Trigonal InAl4N2Sb3 from first principles

This crystal was built from InAl4N2P3 (R3m; itself made from AlP by substitution) by replacing P by Sb.

r2SCAN: meta-GGA DFT (VASP), gave the structure
PBEsol: plane-wave DFT (VASP), relaxed for itself
SevenNet-0: machine-learned potential, relaxed for itself

Computing times, on virtual CPUs of a shared Intel Xeon server
Method | k-points | One run
r2SCAN (VASP) | 10×10×10 | 4.4 min on 8 CPUs
PBEsol (VASP) | 10×10×10 | 3.3 min on 4 CPUs
HLE17 (VASP) | 10×10×10 | 7 min on 4 CPUs
HSE06 (VASP) | 6×6×6 | 71 min on 16 CPUs
SevenNet-0 | n/a | under 1 s on 1 CPU
One run is the wall time to compute the 10-atom cell from scratch, at fixed geometry with those k-points, plus any analysis of its bands, orbitals and charges, which differs between methods.

A machine-learned potential finds that this structure, once disturbed, distorts and gains at least 127 meV per atom. The density of states is a broadened average over interpolated bands, and can be 20% or more from the value at the Fermi level itself.

data_InAl4N2Sb3
_symmetry_space_group_name_H-M 'R3m'
_symmetry_Int_Tables_number 160
_cell_length_a 3.935
_cell_length_b 3.935
_cell_length_c 49.514
_cell_angle_alpha 90
_cell_angle_beta 90
_cell_angle_gamma 120
loop_
_atom_site_label
_atom_site_fract_x
_atom_site_fract_y
_atom_site_fract_z
N1 0 0 0.2434
N2 0 0 0.4519
Al1 0 0 0.0028
Al2 0 0 0.2059
Al3 0 0 0.7941
Al4 0 0 0.4144
Sb1 0 0 0.6457
Sb2 0 0 0.8476
Sb3 0 0 0.056
In1 0 0 0.5882

Formation energy (eV/atom): r2SCAN gives −0.090, PBEsol gives −0.001, SevenNet-0 gives −0.065
Volume per atom (Å³): r2SCAN gives 22.13, PBEsol gives 21.81, SevenNet-0 gives 21.85
Density of states at E_F (states/eV per atom): r2SCAN gives 0.16, PBEsol gives 0.28

It has no band gap in r2SCAN.

At 0 K, SevenNet-0 finds a vibration that is very soft or unstable.